Relaxed structures: RuIr8

A uniaxial stress strained RuIr8 along [100]. Positive strain is tensile. Indices refer to the conventional cell of the ordered crystal (I4/mmm). On the cubic axes of the simpler crystal in which Ru and Ir aren't told apart, [100] is of the type <110>. The atoms and the rest of the lattice relaxed, so that the only stress is the imposed one.

RuIr8 (I4/mmm), relaxed in PBEsol (VASP):
{"group": "I4/mmm", "cell": {"a": 8.115, "c": 3.825}, "sites": [["Ir", "8h", 0.1648, 0.1648, 0.5], ["Ir", "8i", 0, 0.3319, 0], ["Ru", "2a", 0, 0, 0]]}

RuIr8 (I4/mmm), -3% uniaxial strain along [100], relaxed in r2SCAN (VASP):
{"group": "Immm", "cell": {"a": 3.886, "b": 7.911, "c": 8.18}, "sites": [["Ir", "4g", 0, 0.3322, 0], ["Ir", "4i", 0, 0, 0.3312], ["Ir", "8l", 0, 0.3346, 0.3355], ["Ru", "2a", 0, 0, 0]]}

RuIr8 (I4/mmm), -3% uniaxial strain along [100], relaxed in PBEsol (VASP):
{"group": "Immm", "cell": {"a": 3.868, "b": 7.871, "c": 8.137}, "sites": [["Ir", "4g", 0, 0.3322, 0], ["Ir", "4i", 0, 0, 0.3313], ["Ir", "8l", 0, 0.3346, 0.3354], ["Ru", "2a", 0, 0, 0]]}

RuIr8 (I4/mmm), -1.5% uniaxial strain along [100], relaxed in r2SCAN (VASP):
{"group": "Immm", "cell": {"a": 3.865, "b": 8.034, "c": 8.168}, "sites": [["Ir", "4g", 0, 0.3321, 0], ["Ir", "4i", 0, 0, 0.3316], ["Ir", "8l", 0, 0.3349, 0.3354], ["Ru", "2a", 0, 0, 0]]}

RuIr8 (I4/mmm), -1.5% uniaxial strain along [100], relaxed in PBEsol (VASP):
{"group": "Immm", "cell": {"a": 3.846, "b": 7.993, "c": 8.126}, "sites": [["Ir", "4g", 0, 0.3321, 0], ["Ir", "4i", 0, 0, 0.3316], ["Ir", "8l", 0, 0.3348, 0.3353], ["Ru", "2a", 0, 0, 0]]}

RuIr8 (I4/mmm), +1.5% uniaxial strain along [100], relaxed in r2SCAN (VASP):
{"group": "Immm", "cell": {"a": 3.824, "b": 8.143, "c": 8.278}, "sites": [["Ir", "4g", 0, 0.3323, 0], ["Ir", "4i", 0, 0, 0.3316], ["Ir", "8l", 0, 0.3351, 0.3357], ["Ru", "2a", 0, 0, 0]]}

RuIr8 (I4/mmm), +1.5% uniaxial strain along [100], relaxed in PBEsol (VASP):
{"group": "Immm", "cell": {"a": 3.804, "b": 8.103, "c": 8.236}, "sites": [["Ir", "4g", 0, 0.3322, 0], ["Ir", "4i", 0, 0, 0.3316], ["Ir", "8l", 0, 0.335, 0.3355], ["Ru", "2a", 0, 0, 0]]}

RuIr8 (I4/mmm), +3% uniaxial strain along [100], relaxed in r2SCAN (VASP):
{"group": "Immm", "cell": {"a": 3.804, "b": 8.131, "c": 8.401}, "sites": [["Ir", "4g", 0, 0.3327, 0], ["Ir", "4i", 0, 0, 0.3311], ["Ir", "8l", 0, 0.3349, 0.3362], ["Ru", "2a", 0, 0, 0]]}

RuIr8 (I4/mmm), +3% uniaxial strain along [100], relaxed in PBEsol (VASP):
{"group": "Immm", "cell": {"a": 3.783, "b": 8.092, "c": 8.358}, "sites": [["Ir", "4g", 0, 0.3326, 0], ["Ir", "4i", 0, 0, 0.3312], ["Ir", "8l", 0, 0.3348, 0.336], ["Ru", "2a", 0, 0, 0]]}

RuIr8 (I4/mmm), +3% uniaxial strain along [100], other dimensions held, relaxed in r2SCAN (VASP):
{"group": "Immm", "cell": {"a": 3.844, "b": 8.156, "c": 8.401}, "sites": [["Ir", "4g", 0, 0.3326, 0], ["Ir", "4i", 0, 0, 0.3311], ["Ir", "8l", 0, 0.335, 0.3362], ["Ru", "2a", 0, 0, 0]]}

RuIr8 (I4/mmm), +3% uniaxial strain along [100], other dimensions held, relaxed in PBEsol (VASP):
{"group": "Immm", "cell": {"a": 3.825, "b": 8.115, "c": 8.358}, "sites": [["Ir", "4g", 0, 0.3325, 0], ["Ir", "4i", 0, 0, 0.3312], ["Ir", "8l", 0, 0.3349, 0.336], ["Ru", "2a", 0, 0, 0]]}
